Relaxed structures from a DFT study of N on O's site in BaTiO3 (P4mm)

They can include metastable forms and reference structures, such as a clean host or a free molecule. Learned potentials proposed many of the starting structures, and made any amorphous part.

A periodic cell (Ba12NO35Ti12, charge -1), relaxed in r2SCAN:
60
Lattice="-3.972 -7.944 -4.1134 3.972 -7.944 4.1134 -7.944 3.972 4.1134" pbc="T T T"
Ti -5.947 -5.963 -2.157
O -1.982 -11.921 -2.008
O -3.946 -9.932 -2.01
O -1.98 -7.967 -2.018
O -5.949 -7.93 -2
O -7.943 -5.965 -2.004
O -3.991 -5.957 -2.014
O -1.98 -3.95 -2.011
Ba -3.978 -11.897 -0.006
Ba -0.035 -11.9 -0.031
Ba -3.97 -7.946 -0.015
Ba -0.027 -7.935 -0.028
Ba -7.928 -3.99 -0.037
Ba -3.96 -3.978 -0.021
Ba -0.026 -3.975 -0.025
O -1.991 -13.9 0.107
O -5.947 -9.92 0.075
O -1.975 -9.917 0.111
O -9.929 -5.966 0.099
O -5.944 -5.952 0.11
O -5.944 -1.993 0.109
O -1.988 -1.993 0.139
O -1.983 -5.957 0.166
Ti -9.944 -1.99 1.839
Ti -2.009 -9.927 1.965
Ti -5.962 -5.96 1.96
Ti -1.995 -5.962 1.98
Ti -9.953 -5.947 1.954
Ti -5.988 -1.986 1.962
Ti -2.018 -2 2.024
O -5.954 -11.936 2.091
O -1.975 -11.91 2.112
O -7.953 -9.929 2.076
Ti -5.982 -9.93 2.078
O -3.94 -9.928 2.087
O 0.018 -9.927 2.108
O -1.97 -7.95 2.131
O -5.954 -7.919 2.093
O 1.988 -7.931 2.109
O -7.93 -5.955 2.098
O -3.969 -5.951 2.126
O 0.008 -5.957 2.12
O -5.948 -3.966 2.12
O -1.974 -3.973 2.133
O -7.92 -1.99 2.091
O -3.956 -1.987 2.113
O -5.951 -0.012 2.118
N -5.958 -9.927 4.135
Ba 0.002 -7.956 4.102
Ba 3.94 -7.967 4.086
Ba -3.953 -7.926 4.083
Ba -3.964 -3.959 4.103
Ba -3.965 -0.011 4.096
O -1.972 -5.961 4.231
O -5.963 -5.949 4.225
O -5.971 -1.986 4.216
Ti -5.976 -5.976 6.076
Ti -1.982 -5.957 6.081
Ti -5.98 -1.987 6.072
O -3.966 -5.961 6.218

A periodic cell (Ba12NO35Ti12, charge +1), relaxed in r2SCAN:
60
Lattice="-3.972 -7.944 -4.1134 3.972 -7.944 4.1134 -7.944 3.972 4.1134" pbc="T T T"
Ti -5.966 -5.962 -2.162
O -1.991 -11.916 -2.04
O -3.938 -9.92 -2.032
O -5.954 -7.948 -2.02
O -7.937 -5.962 -1.996
O -3.997 -5.946 -2.001
O -1.977 -3.972 -2.048
Ba -3.948 -7.914 -0.074
Ba -3.976 -3.95 -0.056
Ba -0.172 -11.865 0.043
Ba -0.047 -7.91 -0.039
Ba -7.928 -3.962 -0.04
O -2 -13.905 0.107
O -5.945 -9.861 0.1
O -1.999 -9.885 0.091
O -9.912 -5.953 0.096
O -2.002 -5.93 0.099
O -5.942 -1.962 0.107
O -1.987 -1.988 0.103
O -5.96 -6.045 0.2
Ti -5.969 -10.127 1.93
Ti -2.049 -9.898 1.949
Ti -9.96 -5.952 1.929
Ti -1.966 -5.942 1.941
Ti -2.029 -1.965 1.95
Ti -9.956 -1.909 1.913
O -3.951 -9.954 2.034
Ti -5.961 -5.747 2.032
O -9.905 -3.911 1.999
Ti -5.984 -1.905 1.962
O -1.997 -11.917 2.134
O 0.034 -9.93 2.076
O -1.976 -7.945 2.089
O 1.981 -7.948 2.076
O -7.892 -6.017 2.125
O -4.027 -6.038 2.125
O -0.018 -5.961 2.067
O -2.002 -3.982 2.112
O -5.944 -3.946 2.08
O -7.892 -1.96 2.104
O -3.95 -1.985 2.101
O -5.914 0.001 2.126
O -5.969 -8.647 3.139
Ba 0.013 -3.983 4.039
N -5.966 -9.782 4.054
Ba 0.018 -7.938 4.053
Ba -3.961 -3.976 4.069
Ba -7.964 0.024 4.082
Ba -3.978 0.017 4.081
Ba -3.831 -7.882 4.152
O -1.944 -5.951 4.222
O -5.956 -5.928 4.168
O -5.962 -1.989 4.182
Ti -5.994 -5.924 6.024
Ti -5.938 -1.984 6.019
Ti -1.97 -5.978 6.074
O -4.001 -2.031 6.128
O -3.946 -5.961 6.198
O -1.972 -4.034 6.201
Ba -4.003 -3.978 8.191

A periodic cell (Ba12NO35Ti12, charge +1, atomic moments summing to 1.4 μB), relaxed in r2SCAN:
60
Lattice="-3.972 -7.944 -4.1134 3.972 -7.944 4.1134 -7.944 3.972 4.1134" pbc="T T T"
Ti -5.989 -5.968 -2.165
O -1.976 -11.902 -2.005
O -3.956 -9.925 -2.02
O -5.948 -7.942 -2.011
O -1.974 -7.916 -2.019
O -7.923 -5.958 -2.016
O -3.931 -5.958 -2.031
O -1.976 -3.989 -2.021
Ti -1.999 -5.965 -1.91
Ba -0.035 -11.889 -0.017
Ba -3.99 -7.958 -0.012
Ba -7.918 -4.003 -0.018
Ba -3.99 -3.956 -0.009
O -1.979 -13.899 0.107
O -5.958 -9.932 0.056
O -1.989 -9.921 0.121
O -9.921 -5.95 0.103
O -5.946 -5.96 0.117
O -1.979 -5.957 0.084
O -5.964 -1.981 0.111
O -1.979 -1.993 0.109
Ti -5.98 -9.931 1.913
Ti -9.948 -5.974 1.947
Ti -2.006 -9.938 1.97
Ti -5.979 -5.961 1.966
Ti -2.002 -5.959 2.009
Ti -5.966 -1.984 1.955
Ti -2.003 -1.99 1.967
O -5.949 -11.91 2.115
O -1.976 -11.913 2.113
O -7.931 -9.93 2.107
O -3.975 -9.928 2.112
O 0.009 -9.932 2.102
O -5.95 -7.954 2.118
O -1.977 -7.929 2.112
O 1.993 -7.948 2.108
O -7.93 -5.956 2.103
O -3.946 -5.958 2.1
O 0.009 -5.955 2.101
O -5.952 -3.973 2.109
O -1.978 -3.981 2.101
O -7.953 -1.983 2.091
O -3.973 -1.986 2.094
O -5.951 0.008 2.104
Ba 3.938 -7.972 4.094
Ba -3.952 -7.918 4.099
Ba -0.002 -7.948 4.085
Ba -7.933 -3.986 4.106
Ba -3.987 -3.968 4.083
Ba -0.002 -3.972 4.083
Ba -7.933 0.012 4.103
Ba -3.982 0 4.079
N -5.957 -9.931 4.172
O -5.952 -5.962 4.224
O -1.984 -5.951 4.212
O -5.96 -1.982 4.23
Ti -5.978 -5.958 6.068
Ti -2.009 -5.955 6.077
Ti -5.973 -1.993 6.07
O -3.956 -5.959 6.212

A periodic cell (Ba12NO35Ti12, charge +3), relaxed in r2SCAN:
60
Lattice="-3.972 -7.944 -4.1134 3.972 -7.944 4.1134 -7.944 3.972 4.1134" pbc="T T T"
Ti -6.064 -5.974 -2.208
O -2.159 -4.32 -2.204
O -3.933 -9.904 -2.072
O -5.899 -7.89 -2.06
O -3.824 -5.915 -2.061
Ti -1.672 -6.224 -1.64
Ba -7.907 -4.001 -0.058
O -5.941 -9.917 0.001
Ba -3.984 -7.968 -0.002
O -9.927 -5.943 0.036
Ba -3.961 -3.989 -0.016
O -1.948 -2.034 0.025
O -1.946 -13.864 0.074
O -5.904 -5.957 0.069
O -5.939 -1.994 0.105
O -2.037 -9.872 0.16
O -1.917 -6 0.183
Ti -5.995 -9.926 1.788
Ti -9.961 -5.974 1.863
Ti -5.969 -5.963 1.919
Ti -5.849 -2.016 1.936
Ti -1.95 -2.041 1.901
Ti -2.028 -9.98 1.995
O -7.913 -5.93 2.019
O -3.949 -13.88 2.054
O -5.969 -11.883 2.119
O -1.968 -11.892 2.099
O -7.889 -9.907 2.107
O 0.037 -9.935 2.105
O -5.941 -7.964 2.105
O -3.923 -5.966 2.101
Ti -2.017 -6.04 2.135
O 0.069 -5.966 2.126
O -9.86 -4.03 2.078
O -5.907 -3.978 2.092
O -1.945 -3.926 2.083
O -7.858 -2.031 2.094
O -3.931 -1.973 2.061
O -5.935 0.018 2.084
O -4.015 -9.927 2.164
O -1.966 -7.915 2.164
Ba -8.086 -7.745 3.929
Ba -3.96 0.012 4.029
Ba -4.008 -7.961 4.101
Ba 0.008 -7.952 4.092
Ba -3.981 -3.98 4.061
Ba -0.002 -3.971 4.071
Ba -7.899 -0.002 4.119
O -5.941 -5.974 4.24
O -1.997 -5.944 4.188
Ba -7.849 -4.057 4.187
O -5.928 -1.992 4.222
N -6.775 -9.415 5.285
Ti -2.059 -5.982 6.085
Ti -5.993 -5.829 6.09
Ti -5.974 -1.934 6.059
O -5.966 0.027 6.142
O -3.977 -6.038 6.208
O -5.916 -3.993 6.208
Ba -3.972 -3.935 8.181

A periodic cell (Ba12NO35Ti12, atomic moments summing to 0.7 μB), relaxed in r2SCAN:
60
Lattice="-3.972 -7.944 -4.1134 3.972 -7.944 4.1134 -7.944 3.972 4.1134" pbc="T T T"
Ti -5.965 -5.968 -2.156
O -1.979 -11.903 -2.009
O -3.94 -9.919 -2.015
O -5.955 -7.941 -2.01
O -3.993 -5.957 -1.97
O -7.934 -5.948 -2.001
Ba -0.031 -11.909 -0.024
Ba -3.994 -7.954 -0.019
Ba -7.926 -3.977 -0.026
Ba -3.985 -3.964 -0.02
O -1.981 -13.9 0.111
O -5.951 -9.929 0.083
O -1.971 -9.913 0.096
O -9.922 -5.956 0.107
O -5.956 -5.963 0.13
O -1.982 -5.957 0.123
O -5.953 -1.984 0.121
O -1.983 -1.999 0.111
Ti -6.002 -9.932 1.983
Ti -2.026 -9.937 1.952
Ti -9.966 -5.98 1.952
Ti -5.984 -5.953 1.975
Ti -2.011 -5.966 1.969
Ti -9.966 -1.991 2.011
Ti -5.999 -1.988 1.972
Ti -2.03 -1.997 1.979
O -5.951 -11.898 2.136
O -1.973 -11.907 2.107
O -7.954 -9.926 2.068
O -3.925 -9.924 2.071
O 0.035 -9.938 2.101
O -5.947 -7.956 2.135
O -1.959 -7.938 2.118
O 1.993 -7.948 2.103
O -7.925 -5.953 2.107
O -3.945 -5.965 2.112
O 0.023 -5.955 2.104
O -5.934 -3.98 2.117
O -1.969 -3.973 2.113
O -9.919 -3.932 2.063
O -7.9 -1.988 2.14
O -3.947 -1.989 2.107
O -9.918 -0.036 2.062
O -5.938 0.007 2.115
Ba 3.939 -7.957 4.089
Ba -3.954 -7.938 4.092
Ba -0.006 -7.949 4.09
Ba -7.954 -3.974 4.09
Ba -3.972 -3.971 4.092
Ba -0.015 -3.97 4.092
Ba -7.957 0.006 4.09
Ba -3.972 -0.002 4.088
N -5.955 -9.929 4.172
O -5.951 -5.956 4.218
O -1.977 -5.949 4.24
O -5.956 -1.983 4.217
Ti -1.994 -5.967 6.091
Ti -5.986 -5.946 6.062
Ti -5.985 -1.99 6.06
O -3.958 -5.961 6.221

A periodic cell (Ba12NO35Ti12, charge +2, atomic moments summing to 0.7 μB), relaxed in r2SCAN:
60
Lattice="-3.972 -7.944 -4.1134 3.972 -7.944 4.1134 -7.944 3.972 4.1134" pbc="T T T"
Ti -6.195 -5.963 -2.154
O -2 -11.844 -2.007
O -3.965 -9.896 -1.998
O -5.868 -7.846 -1.983
O -7.984 -5.939 -2.007
O -1.943 -7.914 -1.908
O -1.953 -3.967 -1.919
Ba -3.991 -7.995 0.046
Ba -7.951 -3.974 0.012
Ba -3.969 -3.946 0.038
O -2.025 -13.878 0.125
O -5.978 -9.92 0.095
Ba 0.044 -7.999 0.056
O -2.033 -5.957 0.077
O -9.948 -5.921 0.103
O -5.904 -5.944 0.067
Ba 0.027 -3.965 0.052
O -5.95 -1.986 0.132
O -2.006 -1.989 0.15
O -2.02 -9.918 0.176
O 0.762 -13.883 1.02
Ti -6.052 -9.945 1.942
Ti -9.976 -5.964 1.943
Ti -5.98 -5.964 1.938
Ti -2.047 -9.968 2.011
Ti -5.895 -1.991 1.982
Ti -1.991 -2.019 1.998
O -1.899 -11.964 2.141
O -5.977 -11.906 2.111
O -7.949 -9.913 2.121
O 0.013 -9.941 2.128
O -5.95 -7.94 2.107
O -1.983 -7.925 2.135
O 1.972 -7.915 2.115
O -3.947 -5.96 2.107
Ti -2.018 -5.998 2.092
O -7.912 -5.919 2.058
O -0.021 -5.941 2.104
O -5.921 -3.962 2.115
O -1.986 -3.942 2.124
O -3.955 -1.945 2.122
O -5.95 0.029 2.112
O -3.969 -9.958 2.169
O -7.851 -1.987 2.178
Ti -9.687 -2.056 2.299
Ba 3.86 -8.063 4.029
Ba -8.051 -7.811 4.001
Ba -3.995 -7.959 4.11
Ba -0.015 -7.967 4.087
Ba -4.015 -3.982 4.1
Ba -0.036 -3.954 4.088
Ba -4.001 0 4.113
O -5.965 -5.988 4.242
O -2.007 -5.956 4.186
N -6.073 -9.925 4.341
O -5.947 -1.973 4.255
Ti -6.034 -6.062 6.086
Ti -2.101 -5.971 6.08
Ti -5.994 -2.041 6.098
O -3.966 -5.974 6.198

A periodic cell (Ba12NO35Ti12, charge +5), relaxed in r2SCAN:
60
Lattice="-3.972 -7.944 -4.1134 3.972 -7.944 4.1134 -7.944 3.972 4.1134" pbc="T T T"
Ti -5.933 -5.915 -2.176
O -1.969 -8.04 -2.022
O -7.96 -5.961 -2.034
O -3.915 -6.019 -1.995
Ti -1.979 -6.293 -1.686
Ba -0.296 -11.741 -0.056
Ba -4.001 -3.944 -0.062
O -5.948 -9.928 0.018
Ba -4.038 -7.988 0.002
Ba 0.02 -7.969 0.045
O -9.931 -5.943 0.021
Ba -7.911 -3.965 -0.048
O -1.975 -2.023 0.005
O -1.957 -13.893 0.106
O -2.066 -9.877 0.147
O -1.988 -5.971 0.109
O -5.976 -1.958 0.088
O -5.942 -6.029 0.171
Ti -5.978 -10.163 1.801
Ti -9.998 -6.027 1.844
Ti -5.913 -1.91 1.922
Ti -1.987 -1.929 1.865
Ti -2.012 -9.841 1.978
Ti -6.005 -5.706 2.005
O -5.975 -3.912 2.048
O -3.994 -1.99 2.033
O 0.016 -1.998 2.013
O -1.983 -0.049 2.044
O -2.007 -11.956 2.12
O -5.98 -11.931 2.115
O 0.057 -9.976 2.053
O -7.851 -9.825 2.055
O -4.071 -9.842 2.118
O -1.932 -7.954 2.099
O -7.897 -6.015 2.066
O -3.955 -6.002 2.09
O 0.051 -5.951 2.061
Ti -2.014 -5.869 2.075
O -1.988 -4.008 2.056
O -8.029 -2.014 2.101
O -5.956 0.023 2.07
O -5.993 -9.036 3.631
Ba 0.058 -7.924 4.041
Ba 0.028 -3.974 4.04
Ba -3.978 -3.933 4.018
Ba -7.956 0.011 4.047
Ba -3.96 0.016 4.023
Ba -3.722 -7.792 4.062
O -5.942 -5.931 4.085
O -1.929 -5.895 4.177
O -5.951 -1.964 4.17
N -5.981 -9.192 4.869
O -5.99 -8.145 5.629
Ti -5.926 -5.767 5.979
Ti -5.996 -1.919 5.992
Ti -1.909 -6.002 6.079
O -5.902 -3.951 6.138
O -5.979 0.014 6.134
O -4.027 -6.01 6.154
Ba -4.01 -3.956 8.176

A periodic cell (Ba12NO35Ti12, charge +4, atomic moments summing to 0.8 μB), relaxed in r2SCAN:
60
Lattice="-3.972 -7.944 -4.1134 3.972 -7.944 4.1134 -7.944 3.972 4.1134" pbc="T T T"
O -2.225 -4.424 -2.28
Ti -6.115 -5.983 -2.2
O -3.928 -9.89 -2.068
O -5.909 -7.885 -2.055
O -3.888 -5.893 -2.009
Ti -1.608 -6.248 -1.611
Ba -7.9 -4.001 -0.06
O -5.944 -9.916 0.002
Ba -3.99 -7.977 0.024
O -9.93 -5.933 0.035
Ba -3.97 -3.966 0.022
O -1.943 -2.033 0.023
O -1.946 -13.855 0.088
O -5.914 -5.952 0.071
O -1.896 -6.006 0.138
O -5.935 -1.988 0.113
O -2.022 -9.873 0.153
N 0.998 -13.412 1.234
Ti -5.999 -9.933 1.789
Ti -9.968 -5.975 1.865
Ti -5.969 -5.957 1.914
Ti -5.825 -2.01 1.942
Ti -1.944 -2.036 1.907
Ti -2.03 -9.991 1.993
O -9.942 -7.9 2.028
O -7.915 -5.909 2.022
O -3.975 -13.877 2.056
O -5.976 -11.878 2.123
O -1.952 -11.897 2.103
O 0.058 -9.956 2.111
O -7.892 -9.897 2.123
O -5.939 -7.961 2.115
O -3.911 -5.958 2.082
O 0.062 -5.958 2.12
O -9.88 -3.995 2.065
O -5.906 -3.968 2.098
O -1.942 -3.92 2.072
O -7.849 -2.006 2.1
O -3.927 -1.968 2.064
O -5.934 0.029 2.089
O -4.001 -9.926 2.158
O -1.954 -7.909 2.153
Ti -2.01 -6.038 2.182
Ba -8.084 -7.722 3.887
Ba -3.96 0.011 4.042
Ba 0.005 -7.953 4.093
Ba -3.991 -7.95 4.09
Ba -3.976 -3.976 4.065
Ba -0.004 -3.964 4.074
Ba -7.888 0.007 4.144
O -2.002 -5.944 4.173
Ba -7.831 -4.072 4.204
O -5.927 -1.985 4.232
O -5.929 -5.983 4.258
Ti -2.071 -5.989 6.105
Ti -5.988 -5.797 6.109
Ti -5.972 -1.928 6.064
O -3.981 -6.044 6.218
O -5.915 -3.976 6.212
Ba -3.99 -3.948 8.175

A periodic cell (Ba12NO35Ti12, charge -1), relaxed in r2SCAN:
60
Lattice="-3.972 -7.944 -4.1134 3.972 -7.944 4.1134 -7.944 3.972 4.1134" pbc="T T T"
Ti -5.957 -5.959 -2.148
O -1.98 -11.974 -1.988
O -3.99 -9.954 -2.01
O -5.955 -7.943 -1.992
N -1.982 -7.948 -2.019
O -7.935 -5.958 -2.008
O -3.987 -5.937 -2.011
O -1.981 -3.894 -1.989
Ba -3.987 -7.95 -0.02
Ba -7.946 -3.974 -0.036
Ba -3.969 -3.97 -0.032
O -1.989 -13.906 0.119
O -5.955 -9.931 0.12
O -1.987 -9.941 0.115
O -9.93 -5.976 0.078
O -5.953 -5.955 0.115
O -1.988 -5.946 0.115
O -5.95 -1.982 0.109
O -1.992 -1.976 0.12
Ti -5.968 -9.932 1.981
Ti -1.992 -9.934 1.96
Ti -5.975 -5.962 1.969
Ti -1.998 -5.959 1.963
Ti -9.94 -5.878 1.954
Ti -9.938 -2.099 1.961
Ti -5.974 -1.986 1.963
Ti -1.991 -1.988 1.968
O -5.938 -11.915 2.11
O -1.985 -11.911 2.111
O -7.931 -9.94 2.099
O -3.962 -9.93 2.104
O -0.008 -9.913 2.099
O -5.944 -7.944 2.111
O -1.996 -7.94 2.113
O 1.988 -7.932 2.118
O -7.921 -5.983 2.099
O -3.966 -5.957 2.107
O -0.012 -5.965 2.098
O -5.952 -3.972 2.106
O -1.995 -3.974 2.116
O -7.916 -1.961 2.1
O -3.965 -1.985 2.11
O -5.942 0.003 2.103
Ba -7.941 -7.954 4.088
Ba -3.988 -7.95 4.105
Ba 0 -7.94 4.083
Ba -7.931 -3.974 4.101
Ba -3.979 -3.971 4.098
Ba -0.002 -3.973 4.076
Ba -7.945 0.008 4.087
Ba -3.986 0.004 4.098
O -5.954 -9.915 4.19
O -1.98 -5.956 4.227
O -5.955 -5.948 4.206
O -5.956 -1.986 4.207
Ti -5.968 -5.986 6.067
Ti -1.994 -5.961 6.087
Ti -5.968 -1.97 6.067
O -3.955 -5.944 6.21
Ba -3.985 -3.974 8.18

A periodic cell (Ba12NO35Ti12, charge +1), relaxed in r2SCAN:
60
Lattice="-3.972 -7.944 -4.1134 3.972 -7.944 4.1134 -7.944 3.972 4.1134" pbc="T T T"
Ti -6.169 -5.979 -2.101
O -2.008 -11.914 -2.006
O -3.989 -9.914 -2.002
O -5.98 -7.925 -1.959
N -2.162 -7.802 -2.01
O -3.338 -6.878 -2.004
O -7.961 -5.919 -2.013
O -2.066 -3.966 -2.006
Ba -0.031 -7.905 -0.026
Ba -7.953 -3.951 -0.036
Ba -3.944 -3.959 0.008
Ba -0.003 -3.938 -0.003
O -1.981 -9.959 0.137
O -5.965 -9.919 0.141
Ba -4.003 -8.005 0.137
O -9.955 -5.969 0.067
O -5.931 -5.941 0.064
O -5.922 -1.984 0.097
O -1.991 -1.966 0.135
O -1.931 -13.912 0.181
O -1.945 -5.891 0.162
Ti -9.982 -5.908 1.944
Ti -5.959 -5.941 1.948
Ti -5.893 -1.987 1.935
Ti -9.715 -1.852 1.875
Ti -6.024 -9.968 1.995
Ti -2.007 -9.931 1.972
Ti -1.98 -5.914 1.974
Ti -1.975 -1.947 1.98
O -1.854 -11.999 2.139
O -5.976 -11.89 2.119
O -3.918 -9.972 2.119
O -7.941 -9.911 2.108
O 0.022 -9.912 2.102
O -5.994 -7.869 2.096
O -1.974 -7.946 2.112
O 1.976 -7.941 2.088
O -3.989 -5.928 2.098
O 0.017 -5.95 2.141
O -8.019 -5.841 2.074
O -1.977 -3.956 2.139
O -5.951 -3.945 2.093
O -3.965 -1.978 2.115
O -7.862 -1.946 2.083
O -5.931 0.023 2.093
Ba -7.98 -7.909 4.045
Ba -3.948 -7.895 4.028
O -5.894 -9.825 4.14
Ba -0.012 -7.934 4.07
Ba -3.987 -3.952 4.078
Ba -0.022 -3.951 4.094
Ba -4 0.003 4.126
O -5.986 -5.935 4.197
O -1.993 -5.938 4.24
O -5.965 -1.966 4.231
Ti -6.039 -5.906 6.034
Ti -2.096 -5.992 6.087
Ti -6.001 -1.947 6.062
O -3.986 -5.989 6.184
Ba -4.014 -3.995 8.113

A periodic cell (Ba12NO35Ti12, charge +1, atomic moments summing to 1.4 μB), relaxed in r2SCAN:
60
Lattice="-3.972 -7.944 -4.1134 3.972 -7.944 4.1134 -7.944 3.972 4.1134" pbc="T T T"
Ti -5.991 -5.976 -2.161
O -1.978 -11.96 -1.988
O -3.942 -9.92 -2.004
O -5.942 -7.947 -1.996
N -1.977 -7.943 -1.994
O -7.918 -5.96 -2.013
O -3.932 -5.972 -2.003
O -1.975 -3.925 -1.991
Ba -7.923 -3.973 -0.06
Ba -4.017 -7.945 0.017
Ba -3.99 -3.959 -0.018
O -1.979 -13.912 0.113
O -5.958 -9.933 0.119
O -1.984 -9.918 0.087
O -5.961 -5.953 0.118
O -1.982 -5.966 0.086
O -9.924 -5.948 0.137
O -5.961 -1.98 0.113
O -1.98 -1.975 0.113
Ti -2.01 -9.931 1.944
Ti -1.992 -5.963 1.943
Ti -5.984 -9.946 1.96
Ti -9.941 -6.099 1.975
Ti -5.968 -5.951 1.961
Ti -5.977 -1.992 1.956
Ti -2.006 -1.986 1.951
Ti -9.949 -1.844 1.973
O -5.943 -11.914 2.116
O -1.965 -11.911 2.099
O -7.936 -9.94 2.107
O -3.954 -9.927 2.096
O 0.016 -9.916 2.095
O -5.961 -7.938 2.114
O -1.983 -7.94 2.098
O 1.994 -7.942 2.114
O -3.971 -5.956 2.093
O 0.005 -5.97 2.094
O -7.96 -5.943 2.112
O -5.958 -3.964 2.109
O -1.969 -3.974 2.095
O -7.953 -1.996 2.111
O -3.962 -1.985 2.098
O -5.96 0.003 2.119
Ba -7.951 -7.945 4.089
Ba -3.969 -7.932 4.07
Ba -0.021 -7.944 4.093
Ba -7.918 -3.971 4.121
Ba -3.965 -3.973 4.069
Ba -0.02 -3.987 4.095
Ba -7.947 0.002 4.088
Ba -3.971 -0.011 4.074
O -5.95 -9.938 4.247
O -1.985 -5.957 4.225
O -5.954 -5.945 4.227
O -5.953 -1.993 4.229
Ti -2.021 -5.964 6.067
Ti -5.983 -5.926 6.067
Ti -5.967 -2.02 6.068
O -3.955 -5.946 6.217
Ba -3.992 -3.973 8.185

A periodic cell (Ba12NO35Ti12, charge +3), relaxed in r2SCAN:
60
Lattice="-3.972 -7.944 -4.1134 3.972 -7.944 4.1134 -7.944 3.972 4.1134" pbc="T T T"
Ti -6.002 -5.908 -2.186
O -7.895 -5.958 -2.056
O -3.906 -6.039 -1.995
N -1.633 -8.963 -1.132
O -1.984 -9.889 -0.106
O -1.957 -13.89 0.033
Ba -3.997 -7.915 -0.012
Ba -7.914 -3.951 -0.026
Ba -4.003 -3.954 -0.017
O -2.013 -1.982 0.049
O -5.955 -9.9 0.121
O -1.974 -5.963 0.059
O -6.017 -5.95 0.173
Ti -10.188 -6.277 1.704
Ti -2.054 -1.932 1.886
O -1.96 -11.935 2.03
Ti -5.892 -9.878 1.951
Ti -5.779 -5.895 2.017
Ti -1.892 -5.89 1.95
O -0.071 -2.006 1.996
Ti -9.954 -1.777 2.004
O -5.956 -11.926 2.076
O 1.977 -11.887 2.065
O -7.966 -9.939 2.099
O -3.985 -9.912 2.071
O 0.021 -9.911 2.072
O -1.987 -7.966 2.064
O -6.037 -7.92 2.137
O 2.028 -7.936 2.124
O -3.973 -5.974 2.085
O -0.011 -5.941 2.101
O -5.949 -3.985 2.1
O -2 -3.994 2.064
O -7.969 -2.061 2.111
O -3.981 -1.987 2.062
O -5.983 -0.052 2.063
O -1.984 -0.012 2.064
Ti -1.945 -9.841 2.213
Ti -5.973 -1.945 2.167
O -8.405 -5.61 2.295
Ba -8.011 -0.035 4.008
Ba -3.912 0.005 4.042
O -1.984 -9.927 4.062
Ba -7.945 -7.893 4.097
Ba -3.956 -7.93 4.1
Ba -0.024 -7.907 4.124
Ba -3.913 -3.938 4.079
Ba -0.022 -3.944 4.105
O -5.906 -1.963 4.117
O -5.976 1.992 4.053
O -5.954 -5.926 4.2
O -1.985 -5.949 4.187
O -5.95 -10.005 4.292
Ba -7.766 -3.834 4.272
Ti -2.027 -5.89 6.049
Ti -5.956 -5.88 6.064
O -5.951 -0.114 6.143
O -3.975 -5.96 6.181
Ti -5.847 -2.013 6.184
Ba -3.978 -3.938 8.185

A periodic cell (Ba12NO35Ti12, charge +3, atomic moments summing to 1.5 μB), relaxed in r2SCAN:
60
Lattice="-3.972 -7.944 -4.1134 3.972 -7.944 4.1134 -7.944 3.972 4.1134" pbc="T T T"
Ti -6.195 -5.953 -2.1
O -1.985 -11.926 -1.997
O -3.953 -9.91 -1.975
O -5.916 -7.919 -1.951
N -2.259 -7.842 -1.968
O -3.248 -7.033 -1.991
O -7.982 -5.934 -2.008
O -2.046 -3.903 -2
O -1.974 -5.901 0.029
Ba -7.944 -3.947 -0.032
Ba -3.981 -3.908 0.026
O -1.982 -9.929 0.091
O -5.935 -5.941 0.07
O -5.933 -1.958 0.103
O -1.981 -1.946 0.132
O -1.933 -13.917 0.191
O -5.977 -9.938 0.155
Ba -4.087 -8.027 0.229
O -9.948 -5.926 0.166
Ti -2.014 -5.89 1.907
Ti -5.856 -1.969 1.938
Ti -6.041 -9.983 1.994
Ti -2.01 -9.908 1.958
Ti -9.949 -6.126 1.997
Ti -6.006 -5.936 1.952
Ti -1.947 -1.911 1.96
Ti -9.664 -1.686 1.975
O -1.872 -11.99 2.133
O -5.975 -11.898 2.132
O -3.924 -9.968 2.129
O -7.945 -9.916 2.118
O 0.028 -9.91 2.085
O -5.994 -7.877 2.126
O -1.966 -7.949 2.07
O 1.969 -7.924 2.059
O -7.985 -5.873 2.098
O -3.95 -5.928 2.065
O 0.025 -5.944 2.09
O -1.961 -3.972 2.086
O -5.958 -3.928 2.093
O -3.955 -1.958 2.1
O -7.898 -1.947 2.103
O -5.954 0.032 2.109
Ba -3.935 -7.885 3.999
Ba -3.97 -3.955 4.038
Ba -7.968 -7.924 4.066
Ba -0.027 -7.919 4.055
Ba -7.95 -3.952 4.102
Ba -0.044 -3.968 4.102
Ba -3.983 -0.01 4.108
Ba -7.926 0.064 4.127
O -5.973 -5.924 4.187
O -1.996 -5.938 4.217
O -5.957 -1.962 4.221
O -5.937 -9.86 4.277
Ti -2.101 -5.984 6.044
Ti -6.032 -5.873 6.009
Ti -6.009 -2.01 6.038
O -3.992 -5.97 6.179
Ba -4.052 -4.011 8.048
